Relaxed structures: Ca2HfBiO6

In Ca2HfBiO6, every Ca atom was replaced by Sr or Ba. Each began in the structure of Ca2HfBiO6, and the atoms and the lattice relaxed within its symmetry.

Ca2HfBiO6 (R3), unstable to distortion according to a learned potential, relaxed in PBEsol (VASP):
{"group": "R3", "cell": {"a": 5.719, "c": 14.66}, "sites": [["Bi", "3a", 0, 0, 0.2193], ["Ca", "3a", 0, 0, 0.4967], ["Ca", "3a", 0, 0, 0.9994], ["Hf", "3a", 0, 0, 0.7169], ["O", "9b", 0.059, 0.7207, 0.7836], ["O", "9b", 0.0703, 0.3711, 0.2888]]}

Ca2HfBiO6 (R3), unstable to distortion according to a learned potential, relaxed in rMS-RPBEl (VASP):
{"group": "R3", "cell": {"a": 5.801, "c": 14.892}, "sites": [["Bi", "3a", 0, 0, 0.2192], ["Ca", "3a", 0, 0, 0.4964], ["Ca", "3a", 0, 0, 0.999], ["Hf", "3a", 0, 0, 0.7169], ["O", "9b", 0.0614, 0.7266, 0.7834], ["O", "9b", 0.0742, 0.3681, 0.2893]]}

Ba2HfBiO6 (R-3), unstable to distortion according to a learned potential, relaxed in r2SCAN (VASP):
{"group": "R-3", "cell": {"a": 6.052, "c": 14.731}, "sites": [["Ba", "6c", 0, 0, 0.2498], ["Bi", "3b", 0, 0, 0.5], ["Hf", "3a", 0, 0, 0], ["O", "18f", 0.0134, 0.4649, 0.7471]]}

Ba2HfBiO6 (R-3), unstable to distortion according to a learned potential, relaxed in rMS-RPBEl (VASP):
{"group": "R-3", "cell": {"a": 6.1, "c": 14.86}, "sites": [["Ba", "6c", 0, 0, 0.2497], ["Bi", "3b", 0, 0, 0.5], ["Hf", "3a", 0, 0, 0], ["O", "18f", 0.0143, 0.4621, 0.7469]]}

Sr2HfBiO6 (R3), held on the lattice of Ca2HfBiO6, relaxed in PBEsol (VASP):
{"group": "R3", "cell": {"a": 5.719, "c": 14.66}, "sites": [["Bi", "3a", 0, 0, 0.2172], ["Hf", "3a", 0, 0, 0.7164], ["O", "9b", 0.0009, 0.5814, 0.4557], ["O", "9b", 0.0957, 0.3571, 0.2949], ["Sr", "3a", 0, 0, 0.4817], ["Sr", "3a", 0, 0, 0.9826]]}
